Relaxed structures: Co2Pd3Ni3Ge8

Biaxial strain was applied to Co2Pd3Ni3Ge8 in the (100) plane. Positive strain is tensile. Indices refer to the conventional cell of the ordered crystal (Pm). The atoms and the rest of the lattice relaxed, so that the only stress is the imposed one.

Co2Pd3Ni3Ge8 (Pm), -0.8% biaxial strain in the (100) plane, relaxed in PBE (VASP):
{"group": "Pm", "cell": {"a": 5.637, "b": 3.423, "c": 12.082, "beta": 90.15}, "sites": [["Co", "1a", 0.003, 0, 0.0958], ["Co", "1b", 0.4958, 0.5, 0.8424], ["Ge", "1a", 0.1914, 0, 0.289], ["Ge", "1a", 0.2097, 0, 0.784], ["Ge", "1a", 0.672, 0, 0.4651], ["Ge", "1a", 0.6774, 0, 0.9565], ["Ge", "1b", 0.3014, 0.5, 0.0366], ["Ge", "1b", 0.3122, 0.5, 0.5501], ["Ge", "1b", 0.8009, 0.5, 0.7061], ["Ge", "1b", 0.8293, 0.5, 0.2078], ["Ni", "1a", 0.5119, 0, 0.6546], ["Ni", "1a", 0.9985, 0, 0.5986], ["Ni", "1b", 0.5007, 0.5, 0.347], ["Pd", "1a", 0.511, 0, 0.1558], ["Pd", "1b", 0.9899, 0.5, 0.8999], ["Pd", "1b", 0.995, 0.5, 0.4107]]}

Co2Pd3Ni3Ge8 (Pm), +0.8% biaxial strain in the (100) plane, relaxed in PBE (VASP):
{"group": "Pm", "cell": {"a": 5.542, "b": 3.479, "c": 12.276, "beta": 90.14}, "sites": [["Co", "1a", 0.0024, 0, 0.0966], ["Co", "1b", 0.4964, 0.5, 0.8435], ["Ge", "1a", 0.1924, 0, 0.2898], ["Ge", "1a", 0.2109, 0, 0.7849], ["Ge", "1a", 0.6725, 0, 0.4646], ["Ge", "1a", 0.6778, 0, 0.9564], ["Ge", "1b", 0.2993, 0.5, 0.0378], ["Ge", "1b", 0.3107, 0.5, 0.5509], ["Ge", "1b", 0.8008, 0.5, 0.706], ["Ge", "1b", 0.8289, 0.5, 0.2074], ["Ni", "1a", 0.5106, 0, 0.6532], ["Ni", "1a", 0.9984, 0, 0.5992], ["Ni", "1b", 0.5016, 0.5, 0.3472], ["Pd", "1a", 0.5097, 0, 0.1542], ["Pd", "1b", 0.9911, 0.5, 0.8988], ["Pd", "1b", 0.9965, 0.5, 0.4097]]}

Co2Pd3Ni3Ge8 (Pm), +1.6% biaxial strain in the (100) plane, relaxed in PBE (VASP):
{"group": "Pm", "cell": {"a": 5.491, "b": 3.506, "c": 12.374, "beta": 90.14}, "sites": [["Co", "1a", 0.0023, 0, 0.0972], ["Co", "1b", 0.4968, 0.5, 0.8442], ["Ge", "1a", 0.1931, 0, 0.29], ["Ge", "1a", 0.2119, 0, 0.7854], ["Ge", "1a", 0.6729, 0, 0.4643], ["Ge", "1a", 0.6781, 0, 0.9563], ["Ge", "1b", 0.2976, 0.5, 0.0384], ["Ge", "1b", 0.31, 0.5, 0.5513], ["Ge", "1b", 0.8006, 0.5, 0.7059], ["Ge", "1b", 0.8286, 0.5, 0.2073], ["Ni", "1a", 0.5098, 0, 0.6522], ["Ni", "1a", 0.9985, 0, 0.5997], ["Ni", "1b", 0.5019, 0.5, 0.3476], ["Pd", "1a", 0.509, 0, 0.1532], ["Pd", "1b", 0.9916, 0.5, 0.898], ["Pd", "1b", 0.9974, 0.5, 0.409]]}

Co2Pd3Ni3Ge8 (Pm), +1.6% biaxial strain in the (100) plane, other dimensions held, relaxed in PBE (VASP):
{"group": "Pm", "cell": {"a": 5.59, "b": 3.506, "c": 12.374, "beta": 90.15}, "sites": [["Co", "1a", 0.0012, 0, 0.0971], ["Co", "1b", 0.4977, 0.5, 0.8439], ["Ge", "1a", 0.1935, 0, 0.2897], ["Ge", "1a", 0.2133, 0, 0.7853], ["Ge", "1a", 0.674, 0, 0.4645], ["Ge", "1a", 0.6794, 0, 0.9564], ["Ge", "1b", 0.2975, 0.5, 0.0381], ["Ge", "1b", 0.3091, 0.5, 0.5509], ["Ge", "1b", 0.7993, 0.5, 0.7061], ["Ge", "1b", 0.8274, 0.5, 0.2072], ["Ni", "1a", 0.5095, 0, 0.6525], ["Ni", "1a", 0.997, 0, 0.5998], ["Ni", "1b", 0.5029, 0.5, 0.3475], ["Pd", "1a", 0.5085, 0, 0.1536], ["Pd", "1b", 0.9922, 0.5, 0.8983], ["Pd", "1b", 0.9976, 0.5, 0.4091]]}
